Computed properties of Co2Pt2PdNi (C2/m)

The starting structure is that of CoPt (P4/mmm), with 1/3 of the Pt replaced by Pd and 1/3 of the Co replaced by Ni in one ordered arrangement.

Method
We optimised the atoms and lattice with plane-wave PBE in VASP, keeping the symmetry. For comparison we relaxed it with the machine-learned potential SevenNet-0.

Computing times, on virtual CPUs of a shared server
Method | k-points | One run
PBE (VASP) | 10×10×7 | 2.9 min on 6 CPUs
SevenNet-0 | n/a | under 1 s on 1 CPU
One run is the wall time to compute the 6-atom cell from scratch, at fixed geometry with those k-points, plus any analysis of its bands, orbitals and charges, which differs between methods.

The density of states is a broadened average over interpolated bands, and can be 20% or more from the value at the Fermi level itself. The spins were started parallel, and another order may lie lower.

Properties
Formation energy (eV/atom): PBE gives −0.054, SevenNet-0 gives −0.051
Spin moment per atom (μB): PBE gives 0.93
Volume per atom (Å³): PBE gives 13.38, SevenNet-0 gives 13.45
Bulk modulus (GPa): SevenNet-0 gives 212
Density of states at E_F (states/eV per atom): PBE gives 1.09

It has no band gap in PBE, and the states at the Fermi level are mainly Co d and Ni d.

Stability
At 0 K, SevenNet-0 finds no imaginary vibration in a supercell of 48 atoms.

Structure
The crystal is monoclinic (C2/m). Its primitive cell in POSCAR format:
Co2Pt2PdNi
1.0
4.1417 -1.9068 0.0311
4.1417 1.9068 0.0311
-1.5529 0 5.0697
Co Ni Pd Pt
2 1 1 2
Direct
0.6695 0.6695 0.8369
0.3305 0.3305 0.1631
0 0 0.5
0 0 0
0.3332 0.3332 0.6677
0.6668 0.6668 0.3323